Relaxed structures: Fe2AlB2

A uniaxial stress strained Fe2AlB2 along [100]. Positive strain is tensile. The atoms and the rest of the lattice relaxed, so that the only stress is the imposed one.

Fe2AlB2 (Cmmm), spin-polarized, relaxed in MS-PBEl (VASP):
{"group": "Cmmm", "cell": {"a": 2.9, "b": 10.983, "c": 2.865}, "sites": [["Al", "2c", 0, 0.5, 0.5], ["B", "4j", 0, 0.2941, 0.5], ["Fe", "4i", 0, 0.1469, 0]]}

Fe2AlB2 (Cmmm), +1.2% uniaxial strain along [100], spin-polarized, relaxed in r2SCAN (VASP):
{"group": "Cmmm", "cell": {"a": 2.927, "b": 10.905, "c": 2.857}, "sites": [["Al", "2c", 0, 0.5, 0.5], ["B", "4j", 0, 0.294, 0.5], ["Fe", "4i", 0, 0.147, 0]]}

Fe2AlB2 (Cmmm), +1.2% uniaxial strain along [100], spin-polarized, relaxed in PBEsol (VASP):
{"group": "Cmmm", "cell": {"a": 2.929, "b": 10.948, "c": 2.789}, "sites": [["Al", "2c", 0, 0.5, 0.5], ["B", "4j", 0, 0.2938, 0.5], ["Fe", "4i", 0, 0.1462, 0]]}

Fe2AlB2 (Cmmm), +1.2% uniaxial strain along [100], spin-polarized, relaxed in MS-PBEl (VASP):
{"group": "Cmmm", "cell": {"a": 2.934, "b": 10.954, "c": 2.855}, "sites": [["Al", "2c", 0, 0.5, 0.5], ["B", "4j", 0, 0.2939, 0.5], ["Fe", "4i", 0, 0.1469, 0]]}

Fe2AlB2 (Cmmm), +2.4% uniaxial strain along [100], spin-polarized, relaxed in r2SCAN (VASP):
{"group": "Cmmm", "cell": {"a": 2.961, "b": 10.877, "c": 2.848}, "sites": [["Al", "2c", 0, 0.5, 0.5], ["B", "4j", 0, 0.2937, 0.5], ["Fe", "4i", 0, 0.147, 0]]}

Fe2AlB2 (Cmmm), +2.4% uniaxial strain along [100], spin-polarized, relaxed in PBEsol (VASP):
{"group": "Cmmm", "cell": {"a": 2.964, "b": 10.902, "c": 2.782}, "sites": [["Al", "2c", 0, 0.5, 0.5], ["B", "4j", 0, 0.2935, 0.5], ["Fe", "4i", 0, 0.1462, 0]]}

Fe2AlB2 (Cmmm), +2.4% uniaxial strain along [100], spin-polarized, relaxed in MS-PBEl (VASP):
{"group": "Cmmm", "cell": {"a": 2.969, "b": 10.923, "c": 2.846}, "sites": [["Al", "2c", 0, 0.5, 0.5], ["B", "4j", 0, 0.2937, 0.5], ["Fe", "4i", 0, 0.1469, 0]]}

Fe2AlB2 (Cmmm), +3.6% uniaxial strain along [100], spin-polarized, relaxed in r2SCAN (VASP):
{"group": "Cmmm", "cell": {"a": 2.996, "b": 10.853, "c": 2.839}, "sites": [["Al", "2c", 0, 0.5, 0.5], ["B", "4j", 0, 0.2934, 0.5], ["Fe", "4i", 0, 0.147, 0]]}

Fe2AlB2 (Cmmm), +3.6% uniaxial strain along [100], spin-polarized, relaxed in PBEsol (VASP):
{"group": "Cmmm", "cell": {"a": 2.999, "b": 10.858, "c": 2.775}, "sites": [["Al", "2c", 0, 0.5, 0.5], ["B", "4j", 0, 0.2933, 0.5], ["Fe", "4i", 0, 0.1463, 0]]}

Fe2AlB2 (Cmmm), +3.6% uniaxial strain along [100], spin-polarized, relaxed in MS-PBEl (VASP):
{"group": "Cmmm", "cell": {"a": 3.004, "b": 10.892, "c": 2.837}, "sites": [["Al", "2c", 0, 0.5, 0.5], ["B", "4j", 0, 0.2935, 0.5], ["Fe", "4i", 0, 0.1468, 0]]}

Fe2AlB2 (Cmmm), +3.6% uniaxial strain along [100], other dimensions held, spin-polarized, relaxed in r2SCAN (VASP):
{"group": "Cmmm", "cell": {"a": 2.996, "b": 10.937, "c": 2.864}, "sites": [["Al", "2c", 0, 0.5, 0.5], ["B", "4j", 0, 0.2933, 0.5], ["Fe", "4i", 0, 0.1476, 0]]}

Fe2AlB2 (Cmmm), +3.6% uniaxial strain along [100], other dimensions held, spin-polarized, relaxed in PBEsol (VASP):
{"group": "Cmmm", "cell": {"a": 2.999, "b": 10.997, "c": 2.795}, "sites": [["Al", "2c", 0, 0.5, 0.5], ["B", "4j", 0, 0.2931, 0.5], ["Fe", "4i", 0, 0.1472, 0]]}

Fe2AlB2 (Cmmm), +3.6% uniaxial strain along [100], other dimensions held, spin-polarized, relaxed in MS-PBEl (VASP):
{"group": "Cmmm", "cell": {"a": 3.004, "b": 10.984, "c": 2.865}, "sites": [["Al", "2c", 0, 0.5, 0.5], ["B", "4j", 0, 0.2933, 0.5], ["Fe", "4i", 0, 0.1475, 0]]}
